Relaxed structures: InGaAs2

Biaxial strain was applied to InGaAs2 in the (11-20) plane. Positive strain is tensile. The atoms and the rest of the lattice relaxed, so that the only stress is the imposed one.

InGaAs2 (P3m1), relaxed in PBEsol (GPAW):
{"group": "P3m1", "cell": {"a": 4.147, "c": 6.851}, "sites": [["As", "1a", 0, 0, 0.8597], ["As", "1c", "2/3", "1/3", 0.3866], ["Ga", "1a", 0, 0, 0.4995], ["In", "1c", "2/3", "1/3", 0.0021]]}

InGaAs2 (P3m1), -0.75% biaxial strain in the (11-20) plane, relaxed in PBEsol (GPAW):
{"group": "Cm", "cell": {"a": 7.13, "b": 4.172, "c": 6.799, "beta": 90.0}, "sites": [["As", "2a", 0.1687, 0.5, 0.8602], ["As", "2a", 0.3316, 0, 0.3872], ["Ga", "2a", 0.1663, 0.5, 0.4989], ["In", "2a", 0.3334, 0, 0.0017]]}

InGaAs2 (P3m1), +0.75% biaxial strain in the (11-20) plane, relaxed in PBEsol (GPAW):
{"group": "Cm", "cell": {"a": 7.237, "b": 4.125, "c": 6.902, "beta": 90.0}, "sites": [["As", "2a", 0.1652, 0.5, 0.6139], ["As", "2a", 0.3352, 0, 0.1406], ["Ga", "2a", 0.333, 0, 0.4999], ["In", "2a", 0.1666, 0.5, 0.9976]]}

InGaAs2 (P3m1), +1.5% biaxial strain in the (11-20) plane, relaxed in PBEsol (GPAW):
{"group": "Cm", "cell": {"a": 7.291, "b": 4.106, "c": 6.954, "beta": 90.0}, "sites": [["As", "2a", 0.1638, 0.5, 0.6143], ["As", "2a", 0.3368, 0, 0.141], ["Ga", "2a", 0.3326, 0, 0.4994], ["In", "2a", 0.1668, 0.5, 0.9973]]}

InGaAs2 (P3m1), +1.5% biaxial strain in the (11-20) plane, other dimensions held, relaxed in PBEsol (GPAW):
{"group": "Cm", "cell": {"a": 7.291, "b": 4.147, "c": 6.954, "beta": 90.0}, "sites": [["As", "2a", 0.165, 0.5, 0.6141], ["As", "2a", 0.3354, 0, 0.1404], ["Ga", "2a", 0.333, 0, 0.4996], ["In", "2a", 0.1666, 0.5, 0.9979]]}
